Relaxed structures: MnSi

Biaxial strain was applied to MnSi in the (111) plane. Positive strain is tensile. The atoms and the rest of the lattice relaxed, so that the only stress is the imposed one.

MnSi (P213), spin-polarized, relaxed in rSCAN (VASP) (doubtful):
{"group": "P2_13", "cell": {"a": 4.557}, "sites": [["Mn", "4a", 0.1389, 0.3611, 0.6389], ["Si", "4a", 0.155, 0.155, 0.155]]}

MnSi (P213), +1% biaxial strain in the (111) plane, spin-polarized, relaxed in PBE (Quantum ESPRESSO):
{"group": "R3", "cell": {"a": 6.453, "c": 7.781}, "sites": [["Mn", "3a", 0, 0, 0.1365], ["Mn", "9b", 0.0146, 0.2578, 0.6216], ["Si", "3a", 0, 0, 0.8447], ["Si", "9b", 0.1026, 0.7066, 0.0514]]}

MnSi (P213), +2% biaxial strain in the (111) plane, spin-polarized, relaxed in PBE (Quantum ESPRESSO):
{"group": "R3", "cell": {"a": 6.517, "c": 7.74}, "sites": [["Mn", "3a", 0, 0, 0.1367], ["Mn", "9b", 0.0139, 0.258, 0.6219], ["Si", "3a", 0, 0, 0.8441], ["Si", "9b", 0.102, 0.7069, 0.0512]]}

MnSi (P213), +3% biaxial strain in the (111) plane, spin-polarized, relaxed in PBE (Quantum ESPRESSO):
{"group": "R3", "cell": {"a": 6.581, "c": 7.696}, "sites": [["Mn", "3a", 0, 0, 0.1369], ["Mn", "9b", 0.0133, 0.2583, 0.6223], ["Si", "3a", 0, 0, 0.8435], ["Si", "9b", 0.1014, 0.7071, 0.051]]}

MnSi (P213), +3% biaxial strain in the (111) plane, spin-polarized, relaxed in rSCAN (VASP) (doubtful):
{"group": "R3", "cell": {"a": 6.639, "c": 7.728}, "sites": [["Mn", "3a", 0, 0, 0.1388], ["Mn", "9b", 0.018, 0.263, 0.6221], ["Si", "3a", 0, 0, 0.8428], ["Si", "9b", 0.1004, 0.707, 0.0507]]}

MnSi (P213), +3% biaxial strain in the (111) plane, other dimensions held, spin-polarized, relaxed in PBE (Quantum ESPRESSO):
{"group": "R3", "cell": {"a": 6.581, "c": 7.825}, "sites": [["Mn", "3a", 0, 0, 0.1356], ["Mn", "9b", 0.0125, 0.2572, 0.6222], ["Si", "3a", 0, 0, 0.8437], ["Si", "9b", 0.1024, 0.7074, 0.0513]]}
